Relaxed structures: InCu7O4

In InCu7O4, one O atom in 8 (4-fold site) was replaced by N or F. All runs used one cell of 24 atoms, in which the atoms and the lattice relaxed.

N substituting for O (4-fold site) in InCu7O4 (P2/m), 1 in 8, relaxed in PBEsol (Quantum ESPRESSO):
24
Lattice="-4.3106 5.7269 0.4871 -4.3106 -5.7269 0.4871 3.6123 0 6.1433" pbc="T T T"
Cu -6.473 -2.841 0.741
Cu -6.45 0 0.731
Cu -6.473 2.841 0.741
Cu -4.246 -4.262 1.847
O -3.107 0 1.811
Cu -4.246 4.262 1.847
Cu -4.25 -1.454 1.854
Cu -4.25 1.454 1.854
O -5.38 -2.856 2.213
O -5.38 2.856 2.213
O -7.42 0 2.305
Cu 1.785 0 3.108
In -2.511 -2.885 3.586
Cu -2.483 0 3.555
In -2.511 2.885 3.586
N 2.387 0 4.816
O 0.365 -2.897 4.921
O 0.365 2.897 4.921
Cu -0.772 -4.331 5.227
Cu -0.772 4.331 5.227
Cu -0.737 -1.467 5.257
O -1.866 0 5.301
Cu -0.737 1.467 5.257
Cu 1.445 0 6.349

F substituting for O (4-fold site) in InCu7O4 (P2/m), 1 in 8, relaxed in PBEsol (Quantum ESPRESSO):
24
Lattice="-4.5963 5.438 0.8433 -4.5963 -5.438 0.8433 3.302 0 5.9402" pbc="T T T"
Cu -2.281 -2.678 0.633
Cu -2.281 2.678 0.633
Cu -2.576 0 0.712
Cu -4.733 -4.106 2.178
Cu -4.733 4.106 2.178
O -3.543 0 2.303
O -8.254 0 2.367
Cu -4.751 -1.412 2.543
Cu -4.751 1.412 2.543
O -5.817 -2.866 2.945
O -5.817 2.866 2.945
Cu -6.756 0 3.64
Cu -3.069 0 4.093
In -3.089 -3.389 4.338
In -3.089 3.389 4.338
F 1.247 0 4.837
O 0.049 -2.68 5.026
O 0.049 2.68 5.026
Cu -5.214 -1.162 5.058
Cu -5.214 1.162 5.058
Cu -1.255 -1.507 5.579
Cu -1.255 1.507 5.579
O -2.313 0 5.778
Cu -3.74 0 6.94
